Relaxed structures: VMnFeGa

In VMnFeGa, every V atom was replaced by Ti, Nb or Mo. Each began in the structure of VMnFeGa, and the atoms and the lattice relaxed within its symmetry.

VMnFeGa (P-43m), spin-polarized, relaxed in r2SCAN (doubtful):
{"group": "P-43m", "cell": {"a": 5.978}, "sites": [["Fe", "1a", 0, 0, 0], ["Fe", "3d", 0, 0, 0.5], ["Ga", "4e", 0.2475, 0.2475, 0.7525], ["Mn", "1b", 0.5, 0.5, 0.5], ["Mn", "3c", 0, 0.5, 0.5], ["V", "4e", 0.2419, 0.2419, 0.2419]]}

TiMnFeGa (P-43m), spin-polarized, relaxed in PBEsol:
{"group": "P-43m", "cell": {"a": 5.804}, "sites": [["Fe", "1a", 0, 0, 0], ["Fe", "3d", 0, 0, 0.5], ["Ga", "4e", 0.2487, 0.2487, 0.7513], ["Mn", "1b", 0.5, 0.5, 0.5], ["Mn", "3c", 0, 0.5, 0.5], ["Ti", "4e", 0.2452, 0.2452, 0.2452]]}

NbMnFeGa (P-43m), spin-polarized, relaxed in PBEsol:
{"group": "P-43m", "cell": {"a": 5.88}, "sites": [["Fe", "1a", 0, 0, 0], ["Fe", "3d", 0, 0, 0.5], ["Ga", "4e", 0.2498, 0.2498, 0.7502], ["Mn", "1b", 0.5, 0.5, 0.5], ["Mn", "3c", 0, 0.5, 0.5], ["Nb", "4e", 0.2485, 0.2485, 0.2485]]}

MoMnFeGa (P-43m), relaxed in PBEsol:
{"group": "P-43m", "cell": {"a": 5.792}, "sites": [["Fe", "1a", 0, 0, 0], ["Fe", "3d", 0, 0, 0.5], ["Ga", "4e", 0.2474, 0.2474, 0.7526], ["Mn", "1b", 0.5, 0.5, 0.5], ["Mn", "3c", 0, 0.5, 0.5], ["Mo", "4e", 0.2529, 0.2529, 0.2529]]}

NbMnFeGa (P-43m), held on the lattice of VMnFeGa, spin-polarized, relaxed in r2SCAN (doubtful):
{"group": "P-43m", "cell": {"a": 5.823}, "sites": [["Fe", "1a", 0, 0, 0], ["Fe", "3d", 0, 0, 0.5], ["Ga", "4e", 0.2491, 0.2491, 0.7509], ["Mn", "1b", 0.5, 0.5, 0.5], ["Mn", "3c", 0, 0.5, 0.5], ["Nb", "4e", 0.2472, 0.2472, 0.2472]]}

NbMnFeGa (P-43m), held on the lattice of VMnFeGa, spin-polarized, relaxed in PBEsol:
{"group": "P-43m", "cell": {"a": 5.685}, "sites": [["Fe", "1a", 0, 0, 0], ["Fe", "3d", 0, 0, 0.5], ["Ga", "4e", 0.2497, 0.2497, 0.7503], ["Mn", "1b", 0.5, 0.5, 0.5], ["Mn", "3c", 0, 0.5, 0.5], ["Nb", "4e", 0.2492, 0.2492, 0.2492]]}
